Relaxed structures: MnMoN2

In MnMoN2 at 3 GPa, every N atom was replaced by C or P. Each began in the structure of MnMoN2, and the atoms and the lattice relaxed at 3 GPa within its symmetry.

MnMoN2 (P-6m2), at 3 GPa, spin-polarized, relaxed in r2SCAN:
{"group": "P-6m2", "cell": {"a": 2.908, "c": 11.042}, "sites": [["Mn", "2g", 0, 0, 0.2499], ["Mo", "1a", 0, 0, 0], ["Mo", "1b", 0, 0, 0.5], ["N", "2h", "1/3", "2/3", 0.1173], ["N", "2i", "2/3", "1/3", 0.3827]]}

MnMoC2 (P63/mmc), at 3 GPa, relaxed in PBEsol:
{"group": "P6_3/mmc", "cell": {"a": 2.791, "c": 10.639}, "sites": [["C", "4f", "1/3", "2/3", 0.1163], ["Mn", "2a", 0, 0, 0], ["Mo", "2b", 0, 0, 0.25]]}

MnMoC2 (P63/mmc), at 3 GPa, relaxed in r2SCAN:
{"group": "P6_3/mmc", "cell": {"a": 2.813, "c": 10.666}, "sites": [["C", "4f", "1/3", "2/3", 0.1163], ["Mn", "2a", 0, 0, 0], ["Mo", "2b", 0, 0, 0.25]]}

MnMoP2 (P-6m2), at 3 GPa, spin-polarized, relaxed in PBEsol:
{"group": "P-6m2", "cell": {"a": 3.182, "c": 11.751}, "sites": [["Mn", "2g", 0, 0, 0.2498], ["Mo", "1a", 0, 0, 0], ["Mo", "1b", 0, 0, 0.5], ["P", "2h", "1/3", "2/3", 0.1353], ["P", "2i", "2/3", "1/3", 0.3648]]}

MnMoP2 (P-6m2), at 3 GPa, spin-polarized, relaxed in r2SCAN:
{"group": "P-6m2", "cell": {"a": 3.226, "c": 12.073}, "sites": [["Mn", "2g", 0, 0, 0.25], ["Mo", "1a", 0, 0, 0], ["Mo", "1b", 0, 0, 0.5], ["P", "2h", "1/3", "2/3", 0.1312], ["P", "2i", "2/3", "1/3", 0.3681]]}
